Relaxed structures: Cs2Hg2Te3

Shear strain was applied to Cs2Hg2Te3 between [100] and [010]. The strain is the decrease of the right angle between them, in hundredths of a radian. Indices refer to the conventional cell of the ordered crystal (C2/m). Only the atoms relaxed in the strained cells.

Cs2Hg2Te3 (C2/m), unstable to distortion according to a learned potential, relaxed in PBEsol (VASP):
{"group": "C2/m", "cell": {"a": 15.295, "b": 4.755, "c": 9.772, "beta": 125.53}, "sites": [["Cs", "4i", 0.0466, 0.5, 0.7629], ["Hg", "4i", 0.1988, 0, 0.3157], ["Te", "2a", 0, 0, 0], ["Te", "4i", 0.1751, 0, 0.5984]]}

Cs2Hg2Te3 (C2/m), unstable to distortion according to a learned potential, relaxed in r2SCAN (VASP):
{"group": "C2/m", "cell": {"a": 15.853, "b": 4.806, "c": 9.868, "beta": 126.3}, "sites": [["Cs", "4i", 0.0492, 0.5, 0.7654], ["Hg", "4i", 0.199, 0, 0.3131], ["Te", "2a", 0, 0, 0], ["Te", "4i", 0.179, 0, 0.6032]]}

Cs2Hg2Te3 (C2/m), +1.5% shear strain between [100] and [010], relaxed in HSE06 (VASP):
{"group": "P-1", "cell": {"a": 4.778, "b": 8.365, "c": 8.551, "alpha": 70.96, "beta": 74.0, "gamma": 74.27}, "sites": [["Cs", "2i", 0.4552, 0.3319, 0.7679], ["Hg", "2i", 0.1982, 0.9149, 0.6887], ["Te", "1a", 0, 0, 0], ["Te", "2i", 0.1862, 0.241, 0.3952]]}

Cs2Hg2Te3 (C2/m), +1.5% shear strain between [100] and [010], relaxed in PBEsol (VASP):
{"group": "P-1", "cell": {"a": 4.755, "b": 7.977, "c": 8.52, "alpha": 72.54, "beta": 74.0, "gamma": 73.52}, "sites": [["Cs", "2i", 0.4573, 0.3303, 0.7631], ["Hg", "2i", 0.1993, 0.9178, 0.6843], ["Te", "1a", 0, 0, 0], ["Te", "2i", 0.1788, 0.2482, 0.4016]]}

Cs2Hg2Te3 (C2/m), +1.5% shear strain between [100] and [010], relaxed in r2SCAN (VASP):
{"group": "P-1", "cell": {"a": 4.807, "b": 8.251, "c": 8.554, "alpha": 71.82, "beta": 73.9, "gamma": 73.93}, "sites": [["Cs", "2i", 0.4546, 0.3332, 0.7657], ["Hg", "2i", 0.1998, 0.9151, 0.6869], ["Te", "1a", 0, 0, 0], ["Te", "2i", 0.1826, 0.245, 0.3966]]}

Cs2Hg2Te3 (C2/m), +3% shear strain between [100] and [010], relaxed in HSE06 (VASP):
{"group": "P-1", "cell": {"a": 4.778, "b": 8.331, "c": 8.542, "alpha": 71.17, "beta": 74.21, "gamma": 75.06}, "sites": [["Cs", "2i", 0.4601, 0.3313, 0.7677], ["Hg", "2i", 0.1984, 0.9148, 0.6888], ["Te", "1a", 0, 0, 0], ["Te", "2i", 0.1907, 0.2408, 0.3953]]}

Cs2Hg2Te3 (C2/m), +3% shear strain between [100] and [010], relaxed in PBEsol (VASP):
{"group": "P-1", "cell": {"a": 4.756, "b": 7.943, "c": 8.512, "alpha": 72.75, "beta": 74.19, "gamma": 74.31}, "sites": [["Cs", "2i", 0.462, 0.3296, 0.763], ["Hg", "2i", 0.2004, 0.9177, 0.6844], ["Te", "1a", 0, 0, 0], ["Te", "2i", 0.1821, 0.248, 0.4017]]}

Cs2Hg2Te3 (C2/m), +3% shear strain between [100] and [010], relaxed in r2SCAN (VASP):
{"group": "P-1", "cell": {"a": 4.808, "b": 8.217, "c": 8.546, "alpha": 72.03, "beta": 74.1, "gamma": 74.72}, "sites": [["Cs", "2i", 0.4592, 0.3326, 0.7657], ["Hg", "2i", 0.2008, 0.915, 0.687], ["Te", "1a", 0, 0, 0], ["Te", "2i", 0.186, 0.2448, 0.3967]]}

Cs2Hg2Te3 (C2/m), +4.5% shear strain between [100] and [010], relaxed in HSE06 (VASP):
{"group": "P-1", "cell": {"a": 4.779, "b": 8.298, "c": 8.533, "alpha": 71.38, "beta": 74.42, "gamma": 75.86}, "sites": [["Cs", "2i", 0.4655, 0.3307, 0.7679], ["Hg", "2i", 0.1988, 0.9147, 0.6889], ["Te", "1a", 0, 0, 0], ["Te", "2i", 0.1948, 0.2405, 0.3955]]}

Cs2Hg2Te3 (C2/m), +4.5% shear strain between [100] and [010], relaxed in PBEsol (VASP):
{"group": "P-1", "cell": {"a": 4.756, "b": 7.91, "c": 8.504, "alpha": 72.96, "beta": 74.38, "gamma": 75.1}, "sites": [["Cs", "2i", 0.4674, 0.3284, 0.7628], ["Hg", "2i", 0.2012, 0.9174, 0.6846], ["Te", "1a", 0, 0, 0], ["Te", "2i", 0.1858, 0.2476, 0.4019]]}

Cs2Hg2Te3 (C2/m), +4.5% shear strain between [100] and [010], relaxed in r2SCAN (VASP):
{"group": "P-1", "cell": {"a": 4.808, "b": 8.184, "c": 8.537, "alpha": 72.24, "beta": 74.29, "gamma": 75.51}, "sites": [["Cs", "2i", 0.464, 0.3317, 0.7655], ["Hg", "2i", 0.2016, 0.915, 0.687], ["Te", "1a", 0, 0, 0], ["Te", "2i", 0.1896, 0.2445, 0.3968]]}
